Relaxed structures: RbCaCl3

Films of RbCaCl3 were cut with (100) or (101) faces. Each has the bulk's composition, and bare surfaces. Indices refer to the conventional cell of the ordered crystal (P4/mbm). The in-plane lattice was held at the bulk's, and all atoms relaxed.

The (100) surface of RbCaCl3 (P4/mbm), 11.0 Å film, relaxed in HSE06 (VASP):
15
Lattice="7.4967 0 0 0 5.4727 0 0 0 23.0986" pbc="T T F"
Cl 5.854 0 6.418
Rb 7.162 2.736 7.755
Ca 3.76 0 7.946
Cl 3.507 2.736 7.942
Cl 1.279 0 9.104
Cl 5.117 0 10.243
Ca 0 0 11.549
Cl 0 2.736 11.549
Rb 3.748 2.736 11.549
Cl 2.379 0 12.855
Cl 6.218 0 13.995
Ca 3.737 0 15.152
Cl 3.989 2.736 15.157
Rb 0.335 2.736 15.344
Cl 1.643 0 16.681

The (100) surface of RbCaCl3 (P4/mbm), 11.0 Å film, relaxed in PBEsol (Quantum ESPRESSO):
15
Lattice="7.365 0 0 0 5.3981 0 0 0 23.0986" pbc="T T F"
Cl 5.793 0 6.526
Rb 6.999 2.699 7.916
Ca 3.693 0 7.992
Cl 3.465 2.699 8.046
Cl 1.247 0 9.145
Cl 5.018 0 10.268
Ca 0 0 11.549
Cl 0 2.699 11.549
Rb 3.683 2.699 11.549
Cl 2.347 0 12.831
Cl 6.118 0 13.954
Ca 3.672 0 15.107
Cl 3.9 2.699 15.052
Rb 0.366 2.699 15.182
Cl 1.572 0 16.573

The (100) surface of RbCaCl3 (P4/mbm), 11.0 Å film, relaxed in r2SCAN (VASP):
15
Lattice="7.4408 0 0 0 5.4535 0 0 0 23.0986" pbc="T T F"
Cl 5.868 0 6.459
Ca 3.734 0 7.928
Rb 7.088 2.727 7.888
Cl 3.494 2.727 7.975
Cl 1.286 0 9.137
Cl 5.082 0 10.23
Ca 0 0 11.549
Cl 0 2.727 11.549
Rb 3.72 2.727 11.549
Cl 2.359 0 12.869
Cl 6.154 0 13.962
Cl 3.947 2.727 15.123
Ca 3.707 0 15.171
Rb 0.353 2.727 15.211
Cl 1.572 0 16.639
